Relaxed structures: In4PAs3

In In4PAs3, every In atom was replaced by Al or Ga. Each began in the structure of In4PAs3, and the atoms and the lattice relaxed within its symmetry.

In4PAs3 (R3m), relaxed in LDA (SIESTA):
{"group": "R3m", "cell": {"a": 4.252, "c": 41.649}, "sites": [["As", "3a", 0, 0, 0.0001], ["As", "3a", 0, 0, 0.249], ["As", "3a", 0, 0, 0.7512], ["In", "3a", 0, 0, 0.063], ["In", "3a", 0, 0, 0.3119], ["In", "3a", 0, 0, 0.5608], ["In", "3a", 0, 0, 0.8142], ["P", "3a", 0, 0, 0.4998]]}

Al4PAs3 (R3m), relaxed in LDA (SIESTA):
{"group": "R3m", "cell": {"a": 3.966, "c": 38.852}, "sites": [["Al", "3a", 0, 0, 0.1857], ["Al", "3a", 0, 0, 0.4393], ["Al", "3a", 0, 0, 0.6881], ["Al", "3a", 0, 0, 0.9369], ["As", "3a", 0, 0, 0.2487], ["As", "3a", 0, 0, 0.7511], ["As", "3a", 0, 0, 0.9999], ["P", "3a", 0, 0, 0.5002]]}

Ga4PAs3 (R3m), relaxed in LDA (SIESTA):
{"group": "R3m", "cell": {"a": 3.955, "c": 38.732}, "sites": [["As", "3a", 0, 0, 0], ["As", "3a", 0, 0, 0.2489], ["As", "3a", 0, 0, 0.7512], ["Ga", "3a", 0, 0, 0.0631], ["Ga", "3a", 0, 0, 0.3119], ["Ga", "3a", 0, 0, 0.5607], ["Ga", "3a", 0, 0, 0.8144], ["P", "3a", 0, 0, 0.4999]]}

Ga4PAs3 (R3m), held on the lattice of In4PAs3, relaxed in r2SCAN (VASP):
{"group": "R3m", "cell": {"a": 4.283, "c": 41.99}, "sites": [["As", "3a", 0, 0, 0.0002], ["As", "3a", 0, 0, 0.249], ["As", "3a", 0, 0, 0.7513], ["Ga", "3a", 0, 0, 0.1857], ["Ga", "3a", 0, 0, 0.4392], ["Ga", "3a", 0, 0, 0.6881], ["Ga", "3a", 0, 0, 0.9369], ["P", "3a", 0, 0, 0.4995]]}

Ga4PAs3 (R3m), held on the lattice of In4PAs3, relaxed in PBEsol (VASP):
{"group": "R3m", "cell": {"a": 4.27, "c": 41.828}, "sites": [["As", "3a", 0, 0, 0.0002], ["As", "3a", 0, 0, 0.249], ["As", "3a", 0, 0, 0.7514], ["Ga", "3a", 0, 0, 0.1857], ["Ga", "3a", 0, 0, 0.4393], ["Ga", "3a", 0, 0, 0.6881], ["Ga", "3a", 0, 0, 0.9368], ["P", "3a", 0, 0, 0.4995]]}

Ga4PAs3 (R3m), held on the lattice of In4PAs3, relaxed in LDA (SIESTA):
{"group": "R3m", "cell": {"a": 4.253, "c": 41.626}, "sites": [["As", "3a", 0, 0, 0.2487], ["As", "3a", 0, 0, 0.751], ["As", "3a", 0, 0, 0.9998], ["Ga", "3a", 0, 0, 0.0631], ["Ga", "3a", 0, 0, 0.3119], ["Ga", "3a", 0, 0, 0.5608], ["Ga", "3a", 0, 0, 0.8143], ["P", "3a", 0, 0, 0.5004]]}
